Relaxed structures: CdZnTeSe

Shear strain was applied to CdZnTeSe between [1-100] and [0001]. The strain is the decrease of the right angle between them, in hundredths of a radian. Indices refer to the conventional cell of the ordered crystal (R3m). Only the atoms relaxed in the strained cells.

CdZnTeSe (R3m), +1.2% shear strain between [1-100] and [0001], relaxed in PBEsol (VASP):
{"group": "Cm", "cell": {"a": 7.448, "b": 4.3, "c": 7.408, "beta": 108.89}, "sites": [["Cd", "2a", 0.4949, 0, 0.4887], ["Se", "2a", 0.12, 0, 0.3604], ["Te", "2a", 0.1308, 0.5, 0.8885], ["Zn", "2a", 0.0044, 0, 0.0125]]}

CdZnTeSe (R3m), +2.4% shear strain between [1-100] and [0001], relaxed in PBEsol (VASP):
{"group": "Cm", "cell": {"a": 7.449, "b": 4.3, "c": 7.38, "beta": 108.28}, "sites": [["Cd", "2a", 0.4934, 0, 0.4887], ["Se", "2a", 0.1197, 0, 0.3604], ["Te", "2a", 0.1321, 0.5, 0.8885], ["Zn", "2a", 0.0048, 0, 0.0124]]}

CdZnTeSe (R3m), +3.6% shear strain between [1-100] and [0001], relaxed in PBEsol (VASP):
{"group": "Cm", "cell": {"a": 7.449, "b": 4.3, "c": 7.352, "beta": 107.66}, "sites": [["Cd", "2a", 0.4919, 0, 0.4888], ["Se", "2a", 0.1194, 0, 0.3604], ["Te", "2a", 0.1335, 0.5, 0.8884], ["Zn", "2a", 0.0051, 0, 0.0124]]}
